Relaxed structures: Ru2Pt

In Ru2Pt, every Pt atom was replaced by Ni, Cu or Rh. Each began in the structure of Ru2Pt, and the atoms and the lattice relaxed within its symmetry.

Ru2Pt (I4/mmm), relaxed in r2SCAN (our DFT code):
{"group": "I4/mmm", "cell": {"a": 2.702, "c": 11.596}, "sites": [["Pt", "2a", 0, 0, 0], ["Ru", "4e", 0, 0, 0.325]]}

Ru2Pt (I4/mmm), relaxed in PBEsol (our DFT code):
{"group": "I4/mmm", "cell": {"a": 2.69, "c": 11.526}, "sites": [["Pt", "2a", 0, 0, 0], ["Ru", "4e", 0, 0, 0.3255]]}

Ru2Pt (I4/mmm), relaxed in optB86b-vdW (VASP):
{"group": "I4/mmm", "cell": {"a": 2.707, "c": 11.603}, "sites": [["Pt", "2a", 0, 0, 0], ["Ru", "4e", 0, 0, 0.3254]]}

Ru2Pt (I4/mmm), relaxed in SOGGA (VASP):
{"group": "I4/mmm", "cell": {"a": 2.68, "c": 11.486}, "sites": [["Pt", "2a", 0, 0, 0], ["Ru", "4e", 0, 0, 0.3258]]}

Ru2Pt (I4/mmm), relaxed in r2SCAN+SOC (our DFT code):
{"group": "I4/mmm", "cell": {"a": 2.701, "c": 11.596}, "sites": [["Pt", "2a", 0, 0, 0], ["Ru", "4e", 0, 0, 0.3251]]}

Ru2Pt (I4/mmm), relaxed in HSE06 (our DFT code):
{"group": "I4/mmm", "cell": {"a": 2.685, "c": 11.531}, "sites": [["Pt", "2a", 0, 0, 0], ["Ru", "4e", 0, 0, 0.3242]]}

Ru2Pt (I4/mmm), relaxed in HISS (our DFT code):
{"group": "I4/mmm", "cell": {"a": 2.673, "c": 11.494}, "sites": [["Pt", "2a", 0, 0, 0], ["Ru", "4e", 0, 0, 0.3242]]}

Ru2Pt (I4/mmm), relaxed in WC (SIESTA):
{"group": "I4/mmm", "cell": {"a": 2.698, "c": 11.555}, "sites": [["Pt", "2a", 0, 0, 0], ["Ru", "4e", 0, 0, 0.3257]]}

Ru2Ni (I4/mmm), relaxed in r2SCAN (our DFT code):
{"group": "I4/mmm", "cell": {"a": 2.643, "c": 10.854}, "sites": [["Ni", "2a", 0, 0, 0], ["Ru", "4e", 0, 0, 0.3331]]}

Ru2Ni (I4/mmm), relaxed in optB86b-vdW (VASP):
{"group": "I4/mmm", "cell": {"a": 2.649, "c": 10.878}, "sites": [["Ni", "2a", 0, 0, 0], ["Ru", "4e", 0, 0, 0.3332]]}

Ru2Ni (I4/mmm), relaxed in SOGGA (VASP):
{"group": "I4/mmm", "cell": {"a": 2.624, "c": 10.786}, "sites": [["Ni", "2a", 0, 0, 0], ["Ru", "4e", 0, 0, 0.3332]]}

Ru2Ni (I4/mmm), relaxed in r2SCAN+SOC (our DFT code):
{"group": "I4/mmm", "cell": {"a": 2.643, "c": 10.862}, "sites": [["Ni", "2a", 0, 0, 0], ["Ru", "4e", 0, 0, 0.3331]]}

Ru2Ni (I4/mmm), relaxed in HSE06 (our DFT code):
{"group": "I4/mmm", "cell": {"a": 2.633, "c": 10.754}, "sites": [["Ni", "2a", 0, 0, 0], ["Ru", "4e", 0, 0, 0.3329]]}

Ru2Ni (I4/mmm), relaxed in HISS (our DFT code):
{"group": "I4/mmm", "cell": {"a": 2.623, "c": 10.684}, "sites": [["Ni", "2a", 0, 0, 0], ["Ru", "4e", 0, 0, 0.3331]]}

Ru2Ni (I4/mmm), relaxed in WC (SIESTA):
{"group": "I4/mmm", "cell": {"a": 2.642, "c": 10.842}, "sites": [["Ni", "2a", 0, 0, 0], ["Ru", "4e", 0, 0, 0.3335]]}

Ru2Cu (I4/mmm), relaxed in r2SCAN (our DFT code):
{"group": "I4/mmm", "cell": {"a": 2.714, "c": 10.617}, "sites": [["Cu", "2a", 0, 0, 0], ["Ru", "4e", 0, 0, 0.3301]]}

Ru2Cu (I4/mmm), relaxed in PBEsol (our DFT code):
{"group": "I4/mmm", "cell": {"a": 2.696, "c": 10.619}, "sites": [["Cu", "2a", 0, 0, 0], ["Ru", "4e", 0, 0, 0.3303]]}

Ru2Cu (I4/mmm), relaxed in SOGGA (VASP):
{"group": "I4/mmm", "cell": {"a": 2.69, "c": 10.573}, "sites": [["Cu", "2a", 0, 0, 0], ["Ru", "4e", 0, 0, 0.3304]]}

Ru2Cu (I4/mmm), relaxed in r2SCAN+SOC (our DFT code):
{"group": "I4/mmm", "cell": {"a": 2.715, "c": 10.615}, "sites": [["Cu", "2a", 0, 0, 0], ["Ru", "4e", 0, 0, 0.3301]]}

Ru2Cu (I4/mmm), relaxed in HSE06 (our DFT code):
{"group": "I4/mmm", "cell": {"a": 2.702, "c": 10.663}, "sites": [["Cu", "2a", 0, 0, 0], ["Ru", "4e", 0, 0, 0.3282]]}

Ru2Cu (I4/mmm), relaxed in HISS (our DFT code):
{"group": "I4/mmm", "cell": {"a": 2.695, "c": 10.596}, "sites": [["Cu", "2a", 0, 0, 0], ["Ru", "4e", 0, 0, 0.3276]]}

Ru2Cu (I4/mmm), relaxed in WC (SIESTA):
{"group": "I4/mmm", "cell": {"a": 2.707, "c": 10.632}, "sites": [["Cu", "2a", 0, 0, 0], ["Ru", "4e", 0, 0, 0.3305]]}

Ru2Rh (I4/mmm), relaxed in r2SCAN (our DFT code):
{"group": "I4/mmm", "cell": {"a": 2.677, "c": 11.381}, "sites": [["Rh", "2a", 0, 0, 0], ["Ru", "4e", 0, 0, 0.33]]}

Ru2Rh (I4/mmm), relaxed in PBEsol (our DFT code):
{"group": "I4/mmm", "cell": {"a": 2.666, "c": 11.325}, "sites": [["Rh", "2a", 0, 0, 0], ["Ru", "4e", 0, 0, 0.3303]]}

Ru2Rh (I4/mmm), relaxed in SOGGA (VASP):
{"group": "I4/mmm", "cell": {"a": 2.658, "c": 11.287}, "sites": [["Rh", "2a", 0, 0, 0], ["Ru", "4e", 0, 0, 0.3304]]}

Ru2Rh (I4/mmm), relaxed in r2SCAN+SOC (our DFT code):
{"group": "I4/mmm", "cell": {"a": 2.678, "c": 11.382}, "sites": [["Rh", "2a", 0, 0, 0], ["Ru", "4e", 0, 0, 0.33]]}

Ru2Rh (I4/mmm), relaxed in HSE06 (our DFT code):
{"group": "I4/mmm", "cell": {"a": 2.655, "c": 11.33}, "sites": [["Rh", "2a", 0, 0, 0], ["Ru", "4e", 0, 0, 0.3298]]}

Ru2Rh (I4/mmm), relaxed in HISS (our DFT code):
{"group": "I4/mmm", "cell": {"a": 2.646, "c": 11.271}, "sites": [["Rh", "2a", 0, 0, 0], ["Ru", "4e", 0, 0, 0.3295]]}

Ru2Rh (I4/mmm), relaxed in WC (SIESTA):
{"group": "I4/mmm", "cell": {"a": 2.675, "c": 11.366}, "sites": [["Rh", "2a", 0, 0, 0], ["Ru", "4e", 0, 0, 0.3303]]}

Ru2Cu (I4/mmm), held on the lattice of Ru2Pt, relaxed in r2SCAN (our DFT code):
{"group": "I4/mmm", "cell": {"a": 2.702, "c": 11.593}, "sites": [["Cu", "2a", 0, 0, 0], ["Ru", "4e", 0, 0, 0.3256]]}

Ru2Cu (I4/mmm), held on the lattice of Ru2Pt, relaxed in PBEsol (our DFT code):
{"group": "I4/mmm", "cell": {"a": 2.69, "c": 11.526}, "sites": [["Cu", "2a", 0, 0, 0], ["Ru", "4e", 0, 0, 0.3262]]}

Ru2Cu (I4/mmm), held on the lattice of Ru2Pt, relaxed in SOGGA (VASP):
{"group": "I4/mmm", "cell": {"a": 2.68, "c": 11.485}, "sites": [["Cu", "2a", 0, 0, 0], ["Ru", "4e", 0, 0, 0.3265]]}

Ru2Cu (I4/mmm), held on the lattice of Ru2Pt, relaxed in r2SCAN+SOC (our DFT code):
{"group": "I4/mmm", "cell": {"a": 2.701, "c": 11.595}, "sites": [["Cu", "2a", 0, 0, 0], ["Ru", "4e", 0, 0, 0.3257]]}

Ru2Cu (I4/mmm), held on the lattice of Ru2Pt, relaxed in HSE06 (our DFT code):
{"group": "I4/mmm", "cell": {"a": 2.686, "c": 11.528}, "sites": [["Cu", "2a", 0, 0, 0], ["Ru", "4e", 0, 0, 0.3237]]}

Ru2Cu (I4/mmm), held on the lattice of Ru2Pt, relaxed in HISS (our DFT code):
{"group": "I4/mmm", "cell": {"a": 2.674, "c": 11.488}, "sites": [["Cu", "2a", 0, 0, 0], ["Ru", "4e", 0, 0, 0.323]]}

Ru2Cu (I4/mmm), held on the lattice of Ru2Pt, relaxed in WC (SIESTA):
{"group": "I4/mmm", "cell": {"a": 2.698, "c": 11.555}, "sites": [["Cu", "2a", 0, 0, 0], ["Ru", "4e", 0, 0, 0.3263]]}
